Relaxed structures: PdZrAs2

Films of PdZrAs2 were cut with (100) or (101) faces. Each has the bulk's composition, and bare surfaces. Indices refer to the conventional cell of the ordered crystal (P4/nmm). The in-plane lattice was held at the bulk's, and all atoms relaxed.

PdZrAs2 (P4/nmm), relaxed in PBEsol:
{"group": "P4/nmm", "origin": 2, "cell": {"a": 3.863, "c": 9.186}, "sites": [["As", "2b", 0.25, 0.75, 0.5], ["As", "2c", 0.25, 0.25, 0.185], ["Pd", "2a", 0.25, 0.75, 0], ["Zr", "2c", 0.25, 0.25, 0.7297]]}

The (100) surface of PdZrAs2 (P4/nmm), 13.5 Å film, relaxed in r2SCAN:
28
Lattice="3.8791 0 0 0 9.3755 0 0 0 24.5889" pbc="T T F"
As 1.94 7.84 6.296
As 0 4.556 6.413
Pd 0 9.334 6.499
Zr 1.94 2.562 6.872
As 1.94 4.731 8.383
Zr 0 6.848 8.385
Pd 1.94 9.232 8.43
As 0 1.68 8.471
As 0 4.709 10.332
As 1.94 7.623 10.342
Pd 0 0.138 10.38
Zr 1.94 2.594 10.424
As 0 1.747 12.294
As 1.94 4.707 12.294
Zr 0 6.791 12.294
Pd 1.94 9.183 12.294
Pd 0 0.138 14.209
Zr 1.94 2.594 14.165
As 1.94 7.623 14.247
As 0 4.709 14.257
As 0 1.68 16.118
As 1.94 4.731 16.206
Zr 0 6.848 16.204
Pd 1.94 9.232 16.159
Zr 1.94 2.562 17.717
Pd 0 9.334 18.09
As 0 4.556 18.176
As 1.94 7.84 18.293

The (100) surface of PdZrAs2 (P4/nmm), 13.5 Å film, relaxed in PBEsol:
28
Lattice="3.8633 0 0 0 9.1856 0 0 0 24.5889" pbc="T T F"
As 1.932 7.623 6.31
As 0 4.503 6.478
Pd 0 9.131 6.511
Zr 1.932 2.46 6.884
As 1.932 4.634 8.398
Zr 0 6.751 8.412
Pd 1.932 9.081 8.413
As 0 1.678 8.512
As 0 4.617 10.348
Pd 0 0.058 10.365
Zr 1.932 2.515 10.424
As 1.932 7.471 10.36
As 0 1.708 12.294
As 1.932 4.616 12.294
Zr 0 6.692 12.294
Pd 1.932 9.102 12.294
Pd 0 0.058 14.224
Zr 1.932 2.515 14.165
As 0 4.617 14.241
As 1.932 7.471 14.229
As 0 1.678 16.077
As 1.932 4.634 16.191
Zr 0 6.751 16.177
Pd 1.932 9.081 16.176
Zr 1.932 2.46 17.705
As 0 4.503 18.111
Pd 0 9.131 18.078
As 1.932 7.623 18.279

The (101) surface of PdZrAs2 (P4/nmm), 14.2 Å film, relaxed in r2SCAN:
32
Lattice="10.1462 0 0 0 3.8791 0 0 0 26.7815" pbc="T T F"
As 7.847 0 6.463
As 4.145 0 7.048
Pd 9.231 1.94 7.112
Zr 6.247 1.94 8.09
Zr 1.478 0 8.334
As 3.548 1.94 8.73
Pd 8.562 0 8.892
As 0.022 1.94 9.534
As 6.212 0 10.046
As 2.743 0 10.692
Pd 7.973 1.94 10.746
Zr 4.691 1.94 11.491
Zr 0.016 0 11.775
Pd 6.956 0 12.428
As 1.996 1.94 12.496
As 8.683 1.94 13.185
As 4.751 0 13.596
As 1.292 0 14.285
Pd 6.479 1.94 14.353
Zr 3.272 1.94 15.007
Zr 8.743 0 15.29
Pd 5.461 0 16.036
As 0.545 1.94 16.09
As 7.222 1.94 16.736
As 3.266 0 17.248
Pd 4.872 1.94 17.89
As 9.886 0 18.051
Zr 1.809 1.94 18.448
Zr 7.187 0 18.692
Pd 4.203 0 19.67
As 9.289 1.94 19.734
As 5.587 1.94 20.318

The (101) surface of PdZrAs2 (P4/nmm), 14.2 Å film, relaxed in PBEsol:
32
Lattice="9.965 0 0 0 3.8633 0 0 0 26.7815" pbc="T T F"
As 7.783 0 6.501
As 4.184 0 7.13
Pd 9.156 1.932 7.171
Zr 6.227 1.932 8.126
Zr 1.494 0 8.334
As 3.531 1.932 8.805
Pd 8.486 0 8.933
As 0.087 1.932 9.596
As 6.127 0 10.071
As 2.726 0 10.713
Pd 7.808 1.932 10.74
Zr 4.657 1.932 11.518
Zr 0.018 0 11.762
Pd 6.897 0 12.46
As 1.974 1.932 12.498
As 8.538 1.932 13.186
As 4.656 0 13.595
As 1.255 0 14.284
Pd 6.297 1.932 14.321
Zr 3.211 1.932 15.019
Zr 8.537 0 15.264
Pd 5.386 0 16.041
As 0.503 1.932 16.069
As 7.067 1.932 16.71
As 3.142 0 17.185
Pd 4.709 1.932 17.849
As 9.663 0 17.977
Zr 1.735 1.932 18.447
Zr 6.967 0 18.655
Pd 4.038 0 19.611
As 9.01 1.932 19.652
As 5.411 1.932 20.28
